Relaxed structures: AuBr

Sheets with different numbers of (001) layers were taken from layered AuBr, stacked as in the bulk. Each sheet stands free in vacuum, and its atoms and in-plane lattice relaxed.

A sheet of AuBr (P42/ncm), 2 layers, relaxed in PBE+D3(BJ) (VASP):
8
Lattice="4.1803 0 0 0 4.1803 0 0 0 23.152" pbc="T T F"
Br 0 2.09 6.444
Au 3.14 1.05 8.462
Au 1.04 3.13 8.462
Br 2.09 0 10.458
Br 0 2.09 12.694
Au 1.05 1.04 14.69
Au 3.13 3.14 14.69
Br 2.09 0 16.708

A sheet of AuBr (P42/ncm), 3 layers, relaxed in r2SCAN+D3(BJ) (VASP) (doubtful):
12
Lattice="4.1839 -0.0171 0 -0.0171 4.1839 0 0 0 29.3231" pbc="T T F"
Br -0.009 2.092 6.408
Au 3.138 1.038 8.409
Au 1.029 3.129 8.409
Br 2.092 -0.009 10.391
Br -0.009 2.092 12.683
Au 1.042 1.042 14.662
Au 3.125 3.125 14.662
Br 2.092 -0.009 16.64
Br -0.009 2.092 18.932
Au 3.129 1.029 20.915
Au 1.038 3.138 20.915
Br 2.092 -0.009 22.915

A sheet of AuBr (P42/ncm), 3 layers, relaxed in PBE+D3(BJ) (VASP):
12
Lattice="4.1874 -0.0209 0 -0.0209 4.1874 0 0 0 29.3231" pbc="T T F"
Br -0.01 2.094 6.429
Au 3.14 1.036 8.449
Au 1.026 3.13 8.449
Br 2.094 -0.01 10.447
Br -0.01 2.094 12.668
Au 1.042 1.042 14.662
Au 3.125 3.125 14.662
Br 2.094 -0.01 16.655
Br -0.01 2.094 18.876
Au 3.13 1.026 20.875
Au 1.036 3.14 20.875
Br 2.094 -0.01 22.894

A sheet of AuBr (P42/ncm), 4 layers, relaxed in r2SCAN+D3(BJ) (VASP) (doubtful):
16
Lattice="4.1918 0 0 0 4.1918 0 0 0 35.4941" pbc="T T F"
Br 0 2.096 6.407
Au 3.149 1.053 8.401
Au 1.043 3.138 8.401
Br 2.096 0 10.374
Br 0 2.096 12.655
Au 1.048 1.048 14.635
Au 3.144 3.144 14.635
Br 2.096 0 16.614
Br 0 2.096 18.881
Au 3.144 1.048 20.86
Au 1.048 3.144 20.86
Br 2.096 0 22.84
Br 0 2.096 25.12
Au 1.053 1.043 27.093
Au 3.138 3.149 27.093
Br 2.096 0 29.087

A sheet of AuBr (P42/ncm), 4 layers, relaxed in PBE+D3(BJ) (VASP):
16
Lattice="4.1917 0 0 0 4.1917 0 0 0 35.4941" pbc="T T F"
Br 0 2.096 6.429
Au 3.149 1.053 8.442
Au 1.043 3.138 8.442
Br 2.096 0 10.433
Br 0 2.096 12.65
Au 1.048 1.048 14.647
Au 3.144 3.144 14.647
Br 2.096 0 16.644
Br 0 2.096 18.851
Au 3.144 1.048 20.847
Au 1.048 3.144 20.847
Br 2.096 0 22.844
Br 0 2.096 25.061
Au 1.053 1.043 27.052
Au 3.138 3.149 27.052
Br 2.096 0 29.065
